Be2Mg3Se2Te3 (R3m)

Be2Mg3Se2Te3 was built from Be2Cd3Se2Te3 (R3m; itself made from CdTe by substitution) by replacing Cd by Mg.

r2SCAN: meta-GGA DFT (VASP), gave the structure
HSE06: hybrid DFT (VASP), at the r2SCAN geometry
PBEsol: plane-wave DFT (VASP), relaxed for itself

Computing times, on virtual CPUs of a shared Intel Xeon server
Method | k-points | One run
r2SCAN (VASP) | 6×6×6 | 3.5 min on 2 CPUs
PBEsol (VASP) | 6×6×6 | 88 s on 1 CPU
MGGAC (VASP) | 6×6×6 | 6 min on 1 CPU
SCAN (VASP) | 6×6×6 | 31 min on 1 CPU
HSE06 (VASP) | 4×4×4 | 2.9 min on 12 CPUs
HSEsol (VASP) | 4×4×4 | 3 min on 12 CPUs
One run is the wall time to compute the 10-atom cell from scratch, at fixed geometry with those k-points, plus any analysis of its bands, orbitals and charges, which differs between methods.

Spin-orbit coupling is left out of the properties listed below, though the crystal holds Te.

The crystal is trigonal (R3m). Its primitive cell in extended XYZ format, in Å:
10
Lattice="-2.0876 3.6158 0 2.0876 3.6158 0 -2.0876 -1.2053 -17.4804" pbc="T T T"
Be 0 2.411 -17.442
Be 0 2.411 -7.157
Se -2.088 1.205 -11.244
Se -2.088 3.616 -7.782
Mg -2.088 1.205 -13.794
Mg -2.088 3.616 -10.351
Mg 0 4.821 -3.525
Te 0 2.411 -15.006
Te 0 2.411 -4.735
Te 0 4.821 -0.737

Property | Method and value
Band gap (eV) | r2SCAN gives 1.94, HSE06 gives 2.26, PBEsol gives 1.33
Formation energy (eV/atom) | r2SCAN gives −0.862, PBEsol gives −0.671
Volume per atom (Å³) | r2SCAN gives 26.39, PBEsol gives 25.97
Harmonic-mean electron mass (m_e) | r2SCAN gives 0.254, PBEsol gives 0.215
Harmonic-mean hole mass (m_e) | r2SCAN gives 0.50, PBEsol gives 0.44

In r2SCAN the gap is direct; the valence edge is mainly Te p; the conduction edge is mainly Be s and Se s.

At 0 K, the machine-learned potential PET-OMat-S finds no imaginary vibration in a supercell of 40 atoms.